Computed properties of RuPt2AgAu4 (R-3m)

This crystal was derived from RuNi2AgCu4 (R-3m; itself made from RuNiAl2 by substitution) by replacing Ni by Pt, then replacing Cu by Au.

We optimised the atoms and lattice with plane-wave r2SCAN in VASP, keeping the symmetry. For comparison we relaxed it with PBEsol (VASP).

Computing times, on virtual CPUs of a shared Intel Xeon server
Method | k-points | One run
r2SCAN (VASP) | 10×10×10 | not given
PBEsol (VASP) | 10×10×10 | not given
PBEsol+DMFT (w2dynamics) | 8×8×8 | 10 min on 8 CPUs
One run is the wall time to compute the 8-atom cell from scratch, at fixed geometry with those k-points, plus any analysis of its bands, orbitals and charges, which differs between methods. DMFT's k-points and times are for primitive cells, which can have fewer atoms, and one run covers its bands and all the iterations of its loop.

A machine-learned potential finds that this structure, once disturbed, distorts and gains at least 48 meV per atom. r2SCAN tends to overstate a metal's moments. The density of states is a broadened average over interpolated bands, and can be 20% or more from the value at the Fermi level itself. Bulk RuPt2AgAu4 was computed with parallel spins. At its relaxed geometry under PBEsol, one antiparallel start ends about 50 meV per magnetic atom higher, and no other order was tried. That test may not hold for r2SCAN, which finds much larger moments.

The crystal is trigonal (R-3m). Its primitive cell in JSON:
{"lattice_angstrom": [[-1.3183, 3.7173, -2.2772], [1.3183, -3.7173, -2.2772], [-6.5613, -3.7218, 2.2772]], "species": ["Pt", "Pt", "Au", "Au", "Au", "Au", "Ru", "Ag"], "fractional": [[0.4974, 0.2487, 0.7461], [0.5026, 0.7513, 0.2539], [0.25, 0.625, 0.8751], [0.75, 0.375, 0.1249], [0.25, 0.125, 0.375], [0.75, 0.875, 0.625], [0.0, 0.5, 0.5], [0.0, 0.0, 0.0]]}

Method | Formation energy (eV/atom) | Spin moment per atom (μB) | Volume per atom (Å³) | Density of states at E_F (states/eV per atom)
r2SCAN | 0.178 | 0.31 | 16.68 | 0.51
PBEsol | 0.222 | 0.22 | 16.07 | 0.71

It has no band gap in r2SCAN, and the states at the Fermi level are mainly Ru d, Pt d and Au d. Dynamical mean-field theory (PBEsol+DMFT in w2dynamics; U = 4.7 eV and J = 0.62 eV on Ru d) describes the paramagnet at 600 K. Such results depend on U and J. The paramagnet is a metal whose quasiparticles are damped, so its mass enhancement is rough. It has a mass enhancement of 1.9 and unscreened d moments of up to 1.2 μB.

At 0 K, the machine-learned potential MACE-MPA-0 finds it unstable against strain. In r2SCAN it is unstable against its elements.